Relaxed structures: Sr2InSbO6

In Sr2InSbO6, one O atom in 18 (3-fold site) was replaced by N, F or P. All runs used one cell of 30 atoms, in which the atoms and the lattice relaxed.

N substituting for O (3-fold site) in Sr2InSbO6 (C2/m), 1 in 18, spin-polarized, relaxed in r2SCAN:
30
Lattice="-3.3448 0 4.7224 6.584 0 4.7325 4.9644 8.6457 0.0051" pbc="T T T"
Sr 1.609 3.002 1.243
O 4.36 7.099 1.378
O 4.323 4.314 1.507
Sb 3.28 5.761 2.38
O 2.2 7.177 3.227
O 2.257 1.423 3.281
O 7.222 7.223 3.286
Sr 0.054 0 3.375
O 2.185 4.42 3.369
Sr 4.954 2.841 3.53
O 4.619 0 3.868
O -0.365 2.829 3.863
O 4.6 5.817 3.868
In 1.603 2.871 4.74
In 6.567 5.774 4.745
N -1.345 0 5.542
O 3.58 2.967 5.614
O 8.545 5.679 5.619
Sr 3.249 0 5.941
Sr 3.229 5.644 5.971
O 5.979 1.546 6.106
O 1.081 1.388 6.179
O 5.942 4.331 6.234
O 6.045 7.258 6.184
Sb -0.015 0 7.087
Sb 4.9 2.885 7.107
O 3.82 1.469 7.955
O 3.804 4.226 8.096
Sr 6.574 5.805 8.257
In 3.251 0 9.424

N substituting for O (3-fold site) in Sr2InSbO6 (C2/m), 1 in 18, spin-polarized, relaxed in PBEsol:
30
Lattice="-3.3402 0 4.7212 6.5683 0 4.7265 4.9543 8.6397 0.0027" pbc="T T T"
Sr 1.598 3.02 1.257
O 4.382 7.081 1.372
O 4.328 4.286 1.552
Sb 3.271 5.756 2.382
O 2.169 7.191 3.186
Sr 0.06 0 3.35
O 2.231 1.434 3.252
O 7.186 7.205 3.254
O 7.087 4.204 3.377
O 2.133 4.436 3.375
Sr 4.949 2.804 3.524
O 4.597 0 3.883
O -0.39 2.793 3.9
O 4.564 5.847 3.903
In -3.309 0 4.689
In 1.591 2.872 4.739
In 6.545 5.768 4.742
N -1.311 0 5.495
O 3.587 2.99 5.581
O 8.541 5.65 5.583
Sr 3.234 0 5.931
Sr 3.212 5.619 5.981
O 5.996 1.559 6.096
O 1.115 1.385 6.184
O 6.069 7.255 6.187
O 5.942 4.354 6.276
Sb -0.02 0 7.07
Sb 4.885 2.883 7.106
O 3.783 1.449 7.91
Sr 6.563 5.836 8.248

F substituting for O (3-fold site) in Sr2InSbO6 (C2/m), 1 in 18, relaxed in r2SCAN:
30
Lattice="-3.3492 0 4.7402 6.6839 0 4.8146 5.0166 8.642 0.0372" pbc="T T T"
Sr 1.652 2.96 1.254
O 4.429 4.372 1.468
O 4.489 7.172 1.502
Sb 3.354 5.78 2.407
Sb 3.412 0 2.512
O 2.203 1.391 3.275
O 2.272 4.368 3.332
O 2.251 7.172 3.342
O 7.219 7.251 3.313
Sr 0.04 0 3.487
Sr 5.05 2.964 3.559
O -0.34 2.883 3.883
O 4.676 5.759 3.92
O 4.64 0 4.018
In 6.589 0 4.785
In 1.674 2.869 4.771
In 6.691 5.773 4.808
F -1.386 0 5.521
O 3.686 2.851 5.676
O 8.703 5.791 5.714
Sr 3.319 5.682 6.031
Sr 3.294 0 6.093
O 1.065 1.39 6.225
O 6.096 4.27 6.246
O 6.156 1.47 6.28
O 6.082 7.252 6.263
Sb 5.021 2.862 7.184
O 3.919 1.47 8.119
O 3.939 4.274 8.11
Sr 6.718 5.678 8.336

F substituting for O (3-fold site) in Sr2InSbO6 (C2/m), 1 in 18, relaxed in PBEsol:
30
Lattice="-3.3398 0 4.7364 6.6745 0 4.8172 5.0072 8.6258 0.0404" pbc="T T T"
Sr 1.643 2.965 1.264
O 4.447 4.352 1.493
O 4.513 7.159 1.514
Sb 3.349 5.769 2.408
Sb 3.406 0 2.515
O 2.174 1.392 3.252
O 2.24 4.357 3.321
O 2.219 7.165 3.32
O 7.181 7.234 3.292
Sr 0.045 0 3.465
Sr 5.05 2.955 3.552
O -0.353 2.868 3.911
O 4.654 5.757 3.952
O 4.61 0 4.052
In 6.577 0 4.787
In 1.673 2.86 4.77
In 6.68 5.766 4.81
F -1.348 0 5.499
O 3.698 2.854 5.647
O 8.705 5.772 5.688
Sr 3.31 5.661 6.041
Sr 3.281 0 6.104
O 1.099 1.391 6.248
O 6.181 1.467 6.291
O 6.115 4.274 6.27
O 6.106 7.235 6.288
Sb 5.017 2.857 7.185
O 3.886 1.461 8.097
O 3.907 4.269 8.098
Sr 6.717 5.67 8.329

P substituting for O (3-fold site) in Sr2InSbO6 (C2/m), 1 in 18, spin-polarized, relaxed in r2SCAN:
30
Lattice="-3.3712 0 4.7788 6.7777 0 4.8889 5.0744 8.6504 0.0551" pbc="T T T"
Sr 1.615 3.099 1.281
O 4.405 7.074 1.421
O 4.392 4.3 1.564
Sb 3.341 5.75 2.467
Sr 0.315 0 3.05
O 2.192 7.131 3.287
O 2.377 1.434 3.4
O 7.353 4.264 3.539
O 2.278 4.387 3.484
O 7.452 7.216 3.455
Sr 5.085 2.965 3.685
O -0.339 2.879 3.889
O 4.735 5.771 3.944
O 4.698 0 4.105
In 1.673 2.822 4.885
In 6.747 5.829 4.94
P -1.183 0 5.362
O 3.701 3.031 5.793
O 8.776 5.62 5.848
Sr 3.318 5.551 6.115
Sr 3.392 0 6.157
O 6.108 1.577 6.255
O 6.095 4.35 6.398
O 1.303 1.411 6.464
O 6.377 7.24 6.519
Sb 0.18 0 7.334
Sb 5.044 2.9 7.301
O 3.895 1.52 8.121
Sr 6.788 5.685 8.519
In 3.265 0 9.538

P substituting for O (3-fold site) in Sr2InSbO6 (C2/m), 1 in 18, spin-polarized, relaxed in PBEsol:
30
Lattice="-3.3709 0 4.7775 6.7615 0 4.8766 5.0662 8.6386 0.0496" pbc="T T T"
Sr 1.608 3.098 1.286
O 4.433 7.056 1.425
O 4.409 4.281 1.588
Sb 3.335 5.741 2.465
Sr 0.326 0 3.031
O 2.168 7.131 3.266
O 2.342 1.449 3.358
O 7.408 7.19 3.408
O 7.3 4.255 3.518
O 2.234 4.384 3.468
Sr 5.08 2.957 3.671
O -0.364 2.881 3.927
O 4.703 5.758 3.977
O 4.662 0 4.121
In 1.663 2.816 4.878
In 6.73 5.822 4.927
P -1.178 0 5.326
O 3.707 3.034 5.755
O 8.773 5.605 5.804
Sr 3.304 5.54 6.113
Sr 3.374 0 6.161
O 6.128 1.583 6.252
O 6.104 4.357 6.415
O 1.321 1.41 6.463
O 6.387 7.229 6.513
Sb 0.167 0 7.315
Sb 5.03 2.898 7.292
O 3.863 1.508 8.093
Sr 6.775 5.682 8.498
In 3.243 0 9.529
